Relaxed structures: GeFe2O4

In GeFe2O4, one Ge atom in 4 was replaced by Al or Bi. All runs used one cell of 28 atoms, in which the atoms and the lattice relaxed.

Al substituting for Ge in GeFe2O4 (I41/amd), 1 in 4, spin-polarized, relaxed in PBEsol (VASP):
{"group": "P-4m2", "cell": {"a": 5.883, "c": 8.321}, "sites": [["Al", "1c", 0.5, 0.5, 0.5], ["Fe", "4j", 0, 0.2572, 0.6242], ["Fe", "4k", 0.2491, 0.5, 0.8697], ["Ge", "1a", 0, 0, 0], ["Ge", "2g", 0, 0.5, 0.2498], ["O", "4j", 0, 0.2473, 0.8764], ["O", "4j", 0, 0.2507, 0.3725], ["O", "4k", 0.2469, 0.5, 0.1241], ["O", "4k", 0.2524, 0.5, 0.6238]]}

Bi substituting for Ge in GeFe2O4 (I41/amd), 1 in 4, spin-polarized, relaxed in PBEsol (VASP):
{"group": "P-4m2", "cell": {"a": 6.012, "c": 8.502}, "sites": [["Bi", "1c", 0.5, 0.5, 0.5], ["Fe", "4j", 0, 0.233, 0.6232], ["Fe", "4k", 0.2262, 0.5, 0.8835], ["Ge", "1a", 0, 0, 0], ["Ge", "2g", 0, 0.5, 0.2437], ["O", "4j", 0, 0.238, 0.8777], ["O", "4j", 0, 0.2604, 0.3729], ["O", "4k", 0.2102, 0.5, 0.654], ["O", "4k", 0.247, 0.5, 0.123]]}
